Relaxed structures: CdSe

Shear strain was applied to CdSe between [11-20] and [1-100]. The strain is the decrease of the right angle between them, in hundredths of a radian. Only the atoms relaxed in the strained cells.

CdSe (P63mc), relaxed in LDA (GPAW):
{"group": "P6_3mc", "cell": {"a": 4.241, "c": 6.932}, "sites": [["Cd", "2b", "1/3", "2/3", 0.0003], ["Se", "2b", "1/3", "2/3", 0.3756]]}

CdSe (P63mc), +0.75% shear strain between [11-20] and [1-100], relaxed in LDA (GPAW):
{"group": "P2_1", "cell": {"a": 4.227, "b": 6.931, "c": 4.241, "beta": 119.68}, "sites": [["Cd", "2a", 0.3334, 0.9997, 0.6663], ["Se", "2a", 0.3333, 0.6244, 0.669]]}

CdSe (P63mc), +1.5% shear strain between [11-20] and [1-100], relaxed in LDA (GPAW):
{"group": "P2_1", "cell": {"a": 4.213, "b": 6.931, "c": 4.241, "beta": 119.35}, "sites": [["Cd", "2a", 0.3335, 0.9997, 0.6659], ["Se", "2a", 0.3332, 0.6244, 0.6712]]}

CdSe (P63mc), +2.25% shear strain between [11-20] and [1-100], relaxed in LDA (GPAW):
{"group": "P2_1", "cell": {"a": 4.2, "b": 6.931, "c": 4.241, "beta": 119.03}, "sites": [["Cd", "2a", 0.3336, 0.9997, 0.6656], ["Se", "2a", 0.333, 0.6244, 0.6734]]}
